Triclinic Ta3Nb3B8 from first principles

This crystal was derived from Ta3B4 (Immm) by replacing 50% of the Ta by Nb in an ordered pattern.

Method
The geometry is from r2SCAN (our DFT code, 500 eV cutoff) under symmetry constraints. Single-point runs followed with RPA@r2SCAN (VASP). Values from the machine-learned potential PET-MAD-S 1.6 follow a separate relaxation.

Computing times, on virtual CPUs of a shared AMD EPYC server
Method | k-points | One run
r2SCAN (our DFT code) | 7×7×7 | 2.8 min on 1 CPU
r2SCAN (VASP) | 7×7×7 | not given
MS-B86bl (VASP) | 7×7×7 | not given
r2SCAN+rVV10 (our DFT code) | 7×7×7 | 1.7 min on 1 CPU
HSE03+SOC (our DFT code) | 7×7×7 | 5.7 min on 16 CPUs
HSE06 (our DFT code) | 7×7×7 | 83 s on 8 CPUs
RPA@r2SCAN (VASP) | n/a | not given
PET-MAD-S 1.6 | n/a | under 1 s on 1 CPU
One run is the wall time to compute the 14-atom cell from scratch, at fixed geometry with those k-points, plus any analysis of its bands, orbitals and charges, which differs between methods. The RPA's time for a cell covers about twenty starts of its program, on the primitive cell and several k-meshes, which count as one run.

The RPA's numerical error is about 5 meV per atom in a crystal with a clear gap and 15 in one without, or at times three times that, so it doesn't resolve smaller differences. The density of states is a broadened average over interpolated bands, and can be 20% or more from the value at the Fermi level itself.

Structure
The crystal is triclinic (P-1). Its primitive cell in POSCAR format:
Ta3Nb3B8
1.0
3.1376 3.297 -0.0001
3.1373 -3.2968 0
-1.5687 -1.6484 -7.0235
B Nb Ta
8 3 3
Direct
0.0641 0.5001 0.1284
0.5644 0 0.1284
0.4356 0 0.8716
0.9359 0.4999 0.8716
0.3827 0.7498 0.2649
0.8829 0.2502 0.2662
0.1171 0.7498 0.7338
0.6173 0.2502 0.7351
0 0 0
0.5648 0.7498 0.6295
0.4352 0.2502 0.3705
0.5 0.5 0
0.065 0.2502 0.6302
0.935 0.7498 0.3698

Stability
At 0 K, PET-MAD-S 1.6 finds no imaginary vibration at the zone centre. In RPA@r2SCAN (VASP), at the r2SCAN geometry, this crystal's energy of mixing from Ta3B4 and Nb3B4 in the Immm structure is 3.7 meV/atom. Between two structures, the frozen 4f shell of Ta can add up to 5 meV per atom for each 1% by which their volumes differ.

Properties
Method | Formation energy (eV/atom) | Volume per atom (Å³) | Bulk modulus (GPa) | Density of states within 0.4 eV of E_F (states/eV per atom)
r2SCAN | −0.834 | 10.38 | n/a | 0.27
RPA@r2SCAN | −0.811 | n/a | n/a | n/a
PET-MAD-S 1.6 | −0.850 | 10.40 | 229 | n/a

It has no band gap in r2SCAN, and the states at the Fermi level are mainly Nb d and Ta d. It has none in HSE03+SOC or HSE06 either.